Relaxed structures: Ba2Au5As3

One point defect at a time was put into Ba2Au5As3: Au-on-Ba antisite; Au vacancy (site 4 of 4); Kr interstitial. The perfect cell has 30 atoms. Its lattice was held, and the atoms relaxed.

Ba2Au5As3 (P-4m2), relaxed in r2SCAN:
{"group": "P-4m2", "cell": {"a": 5.005, "c": 9.626}, "sites": [["As", "1d", 0, 0, 0.5], ["As", "2g", 0, 0.5, 0.4001], ["Au", "1a", 0, 0, 0], ["Au", "1b", 0.5, 0.5, 0], ["Au", "1c", 0.5, 0.5, 0.5], ["Au", "2g", 0, 0.5, 0.1364], ["Ba", "2g", 0, 0.5, 0.7567]]}

Ba2Au5As3 (started in P-4m2), relaxed in PBEsol (doubtful: it relaxed to a cell whose proportions differ from the given one's by over 8%):
{"group": "C222", "cell": {"a": 6.982, "b": 6.984, "c": 9.539}, "sites": [["As", "2d", 0, 0, 0.5], ["As", "4k", 0.25, 0.25, 0.3987], ["Au", "2a", 0, 0, 0], ["Au", "2b", 0, 0.5, 0], ["Au", "2c", 0, 0.5, 0.5], ["Au", "4k", 0.25, 0.25, 0.1355], ["Ba", "4k", 0.25, 0.25, 0.7572]]}

A neutral Au-on-Ba antisite in Ba2Au5As3 (P-4m2), 30-atom cell, relaxed in r2SCAN:
30
Lattice="5.0051 5.0051 0 0 0 9.6258 10.0099 -5.0047 0" pbc="T T T"
Au 14.929 -0.067 0.197
Au 5.091 0.067 0.197
Au 12.523 -2.413 0.409
Au 7.496 2.414 0.409
Au 7.653 -0.24 1.264
Au 2.503 0 1.305
Au 12.367 0.241 1.264
Au 5.005 2.503 1.607
Ba 9.792 -2.588 2.497
Ba 5.223 -2.417 2.497
Au 2.945 2.519 3.529
Au 7.065 2.486 3.529
As 12.309 -0.07 3.738
As 7.71 0.071 3.738
As 2.503 0 3.933
As 10.01 0 4.84
As 4.804 -0.057 4.967
As 0.201 0.058 4.967
Au 7.507 -2.502 5.856
As 5.005 2.503 5.871
As 9.982 -2.669 6.012
As 5.033 -2.336 6.012
Ba 12.532 -0.415 7.204
Ba 7.488 0.416 7.204
Ba 2.503 0 7.478
Au 5.005 2.503 8.37
Au 10.204 -2.637 8.56
Au 4.811 -2.368 8.56
Au 7.507 -2.502 9.264
Au 10.01 0 9.482

A neutral Au-on-Ba antisite in Ba2Au5As3 (P-4m2), 30-atom cell, relaxed in PBEsol:
30
Lattice="4.9383 4.9383 0 0 0 9.5391 9.8747 -4.9364 0" pbc="T T T"
Au 4.938 0.08 0.173
Au 4.938 4.859 0.173
Au 7.359 2.442 0.339
Au 2.517 2.497 0.339
Au 7.476 -0.187 1.274
Au 12.275 0.19 1.274
Au 2.469 0 1.477
Au 4.938 2.469 1.598
Ba 5.095 -2.465 2.428
Ba 9.717 -2.47 2.428
Au 3.014 2.471 3.591
Au 6.862 2.468 3.591
As 7.45 0.036 3.757
As 12.3 -0.033 3.757
As 2.469 0 3.979
As 9.907 -4.816 4.846
As 4.905 -0.119 4.846
As 9.875 0.001 4.851
Au 7.406 -2.468 5.681
As 4.938 2.469 5.689
As 9.869 -2.528 5.927
As 4.944 -2.408 5.927
Ba 12.366 -0.346 7.202
Ba 7.385 0.348 7.202
Ba 2.469 0 7.355
Au 4.938 2.469 8.213
Au 10.055 -2.587 8.46
Au 4.758 -2.349 8.46
Au 7.406 -2.468 9.226
Au 9.875 0.001 9.483

A neutral Au vacancy (site 4 of 4) in Ba2Au5As3 (P-4m2), 30-atom cell, relaxed in r2SCAN:
29
Lattice="5.0051 5.0051 0 0 0 9.6258 10.0099 -5.0047 0" pbc="T T T"
Au 7.507 -2.502 0.062
Au 2.503 0 1.216
Au 12.549 -0.061 1.273
Au 7.471 0.061 1.273
Ba 10.255 -2.581 2.265
Ba 9.765 2.582 2.265
Ba 5.005 2.503 2.519
As 2.503 0 3.784
As 7.5 -0.021 3.806
As 12.52 0.021 3.806
Au 7.507 -2.502 4.117
As 5.006 0.032 4.823
As 10.01 0 4.792
As 5.004 4.974 4.823
Au 2.509 2.485 5.183
Au 7.502 2.52 5.183
As 10.066 -2.496 5.822
As 9.954 2.497 5.822
As 5.005 2.503 5.86
Ba 7.523 -0.144 7.277
Ba 2.503 0 7.322
Ba 12.497 0.144 7.277
Au 10.093 -2.595 8.439
Au 4.922 -2.409 8.439
Au 10.01 0 9.598
Au 5.008 0.347 9.583
Au 2.915 2.517 9.558
Au 7.095 2.488 9.558
Au 5.002 4.658 9.583

A neutral Au vacancy (site 4 of 4) in Ba2Au5As3 (P-4m2), 30-atom cell, relaxed in PBEsol (doubtful: it relaxed to a cell whose proportions differ from the given one's by over 8%):
29
Lattice="4.9383 4.9383 0 0 0 9.5391 9.8747 -4.9364 0" pbc="T T T"
Au 7.406 -2.468 0.002
Au 2.469 0 1.207
Au 7.378 0.042 1.252
Au 12.373 -0.039 1.252
Ba 10.012 -2.562 2.242
Ba 4.8 -2.374 2.242
Ba 4.938 2.469 2.485
As 2.469 0 3.765
As 7.419 0 3.77
As 12.331 0.003 3.77
Au 7.406 -2.468 4.462
As 4.936 0.05 4.787
As 9.875 0.001 4.755
As 4.94 4.889 4.787
Au 2.462 2.459 4.959
Au 7.413 2.48 4.959
As 4.937 -2.456 5.784
As 9.875 -2.479 5.784
As 4.938 2.469 5.844
Ba 7.428 -0.092 7.22
Ba 2.469 0 7.234
Ba 12.322 0.094 7.22
Au 10 -2.597 8.387
Au 4.812 -2.339 8.387
Au 9.875 0.001 9.509
Au 4.94 0.405 9.472
Au 2.861 2.477 9.46
Au 7.015 2.462 9.46
Au 4.935 4.533 9.472

A neutral Kr interstitial in Ba2Au5As3 (P-4m2), 30-atom cell, relaxed in r2SCAN:
31
Lattice="5.0051 5.0051 0 0 0 9.6258 10.0099 -5.0047 0" pbc="T T T"
Au 4.756 -0.19 0.011
Au 7.83 2.555 0.098
Au 7.647 -2.553 0.165
Au 12.395 -2.576 0.16
Au 9.931 0.099 0.202
Au 7.325 0.037 1.141
Au 12.486 -0.057 1.252
Au 2.276 -0.066 1.376
Ba 4.562 2.291 2.416
Ba 5.483 -2.463 2.493
Ba 10.01 -2.405 2.456
Au 7.493 2.601 3.02
As 12.849 -0.091 3.687
As 7.402 0.202 3.783
As 2.177 0.038 3.876
As 9.696 0.182 4.855
As 4.999 4.639 4.893
Au 12.262 -2.415 4.999
As 5.234 0.193 4.97
Au 7.858 -2.868 5.068
As 5.537 -2.741 5.843
As 10.003 -2.01 5.945
As 4.59 2.388 5.91
Kr 7.587 2.608 6.292
Ba 12.533 -0.101 7.426
Ba 2.363 0.396 7.435
Ba 7.429 -0.29 7.452
Au 10.204 2.38 8.329
Au 10.006 -2.348 8.427
Au 5.086 2.456 8.788
Au 9.928 -4.888 9.587

A neutral Kr interstitial in Ba2Au5As3 (P-4m2), 30-atom cell, relaxed in PBEsol (doubtful: it relaxed to a cell whose proportions differ from the given one's by over 8%):
31
Lattice="4.9383 4.9383 0 0 0 9.5391 9.8747 -4.9364 0" pbc="T T T"
Au 7.622 2.451 0.036
Au 9.782 -4.758 0.052
Au 7.569 -2.585 0.126
Au 4.756 -0.043 0.061
Au 9.799 0.166 0.125
Au 2.394 2.321 0.165
Au 12.276 -0.115 1.302
Au 7.31 -0.027 1.273
Au 2.296 -0.127 1.424
Ba 5.39 -2.416 2.376
Ba 9.871 -2.408 2.419
Ba 4.522 2.377 2.414
Au 7.418 2.427 2.936
As 12.427 -0.045 3.772
As 2.374 -0.049 3.939
As 7.374 0.044 3.863
As 9.793 0.17 4.758
Au 7.673 -2.646 4.929
Au 12.116 -2.485 4.886
As 4.979 0.076 4.919
As 4.94 4.655 4.866
As 5.37 -2.447 5.74
As 9.876 -2.078 5.87
As 4.508 2.412 5.917
Kr 7.433 2.461 6.172
Ba 12.354 -0.035 7.314
Ba 7.374 -0.292 7.434
Ba 2.322 0.29 7.39
Au 5.092 -2.456 8.254
Au 9.931 -2.277 8.341
Au 4.959 2.53 8.55
